Relaxed structures: Ti4RuFe3

Biaxial strain was applied to Ti4RuFe3 in the (001) plane. Positive strain is tensile. The atoms and the rest of the lattice relaxed, so that the only stress is the imposed one.

Ti4RuFe3 (I4/mmm), relaxed in vdW-DF3-opt1 (Quantum ESPRESSO):
{"group": "I4/mmm", "cell": {"a": 4.18, "c": 23.685}, "sites": [["Fe", "2a", 0, 0, 0], ["Fe", "2b", 0, 0, 0.5], ["Fe", "4e", 0, 0, 0.2504], ["Fe", "4e", 0, 0, 0.3751], ["Ru", "4e", 0, 0, 0.1251], ["Ti", "8g", 0, 0.5, 0.0614], ["Ti", "8g", 0, 0.5, 0.1886]]}

Ti4RuFe3 (I4/mmm), -0.75% biaxial strain in the (001) plane, relaxed in r2SCAN (VASP):
{"group": "I4/mmm", "cell": {"a": 4.178, "c": 23.918}, "sites": [["Fe", "2a", 0, 0, 0], ["Fe", "2b", 0, 0, 0.5], ["Fe", "4e", 0, 0, 0.2504], ["Fe", "4e", 0, 0, 0.3751], ["Ru", "4e", 0, 0, 0.1251], ["Ti", "8g", 0, 0.5, 0.0614], ["Ti", "8g", 0, 0.5, 0.1886]]}

Ti4RuFe3 (I4/mmm), -0.75% biaxial strain in the (001) plane, relaxed in PBEsol (VASP):
{"group": "I4/mmm", "cell": {"a": 4.139, "c": 23.73}, "sites": [["Fe", "2a", 0, 0, 0], ["Fe", "2b", 0, 0, 0.5], ["Fe", "4e", 0, 0, 0.2503], ["Fe", "4e", 0, 0, 0.375], ["Ru", "4e", 0, 0, 0.125], ["Ti", "8g", 0, 0.5, 0.0614], ["Ti", "8g", 0, 0.5, 0.1886]]}

Ti4RuFe3 (I4/mmm), -1.5% biaxial strain in the (001) plane, relaxed in r2SCAN (VASP):
{"group": "I4/mmm", "cell": {"a": 4.146, "c": 24.015}, "sites": [["Fe", "2a", 0, 0, 0], ["Fe", "2b", 0, 0, 0.5], ["Fe", "4e", 0, 0, 0.2504], ["Fe", "4e", 0, 0, 0.3751], ["Ru", "4e", 0, 0, 0.1251], ["Ti", "8g", 0, 0.5, 0.0614], ["Ti", "8g", 0, 0.5, 0.1886]]}

Ti4RuFe3 (I4/mmm), -1.5% biaxial strain in the (001) plane, relaxed in PBEsol (VASP):
{"group": "I4/mmm", "cell": {"a": 4.108, "c": 23.838}, "sites": [["Fe", "2a", 0, 0, 0], ["Fe", "2b", 0, 0, 0.5], ["Fe", "4e", 0, 0, 0.2503], ["Fe", "4e", 0, 0, 0.375], ["Ru", "4e", 0, 0, 0.125], ["Ti", "8g", 0, 0.5, 0.0613], ["Ti", "8g", 0, 0.5, 0.1887]]}

Ti4RuFe3 (I4/mmm), -2.25% biaxial strain in the (001) plane, relaxed in r2SCAN (VASP):
{"group": "I4/mmm", "cell": {"a": 4.115, "c": 24.115}, "sites": [["Fe", "2a", 0, 0, 0], ["Fe", "2b", 0, 0, 0.5], ["Fe", "4e", 0, 0, 0.2503], ["Fe", "4e", 0, 0, 0.375], ["Ru", "4e", 0, 0, 0.125], ["Ti", "8g", 0, 0.5, 0.0614], ["Ti", "8g", 0, 0.5, 0.1886]]}

Ti4RuFe3 (I4/mmm), -2.25% biaxial strain in the (001) plane, relaxed in PBEsol (VASP):
{"group": "I4/mmm", "cell": {"a": 4.077, "c": 23.955}, "sites": [["Fe", "2a", 0, 0, 0], ["Fe", "2b", 0, 0, 0.5], ["Fe", "4e", 0, 0, 0.2502], ["Fe", "4e", 0, 0, 0.375], ["Ru", "4e", 0, 0, 0.125], ["Ti", "8g", 0, 0.5, 0.0613], ["Ti", "8g", 0, 0.5, 0.1887]]}

Ti4RuFe3 (I4/mmm), -2.25% biaxial strain in the (001) plane, relaxed in vdW-DF3-opt1 (Quantum ESPRESSO):
{"group": "I4/mmm", "cell": {"a": 4.086, "c": 24.019}, "sites": [["Fe", "2a", 0, 0, 0], ["Fe", "2b", 0, 0, 0.5], ["Fe", "4e", 0, 0, 0.2503], ["Fe", "4e", 0, 0, 0.375], ["Ru", "4e", 0, 0, 0.125], ["Ti", "8g", 0, 0.5, 0.0613], ["Ti", "8g", 0, 0.5, 0.1887]]}

Ti4RuFe3 (I4/mmm), -2.25% biaxial strain in the (001) plane, other dimensions held, relaxed in r2SCAN (VASP):
{"group": "I4/mmm", "cell": {"a": 4.115, "c": 23.826}, "sites": [["Fe", "2a", 0, 0, 0], ["Fe", "2b", 0, 0, 0.5], ["Fe", "4e", 0, 0, 0.2504], ["Fe", "4e", 0, 0, 0.3751], ["Ru", "4e", 0, 0, 0.1251], ["Ti", "8g", 0, 0.5, 0.0614], ["Ti", "8g", 0, 0.5, 0.1886]]}

Ti4RuFe3 (I4/mmm), -2.25% biaxial strain in the (001) plane, other dimensions held, relaxed in PBEsol (VASP):
{"group": "I4/mmm", "cell": {"a": 4.077, "c": 23.628}, "sites": [["Fe", "2a", 0, 0, 0], ["Fe", "2b", 0, 0, 0.5], ["Fe", "4e", 0, 0, 0.2503], ["Fe", "4e", 0, 0, 0.375], ["Ru", "4e", 0, 0, 0.125], ["Ti", "8g", 0, 0.5, 0.0613], ["Ti", "8g", 0, 0.5, 0.1887]]}
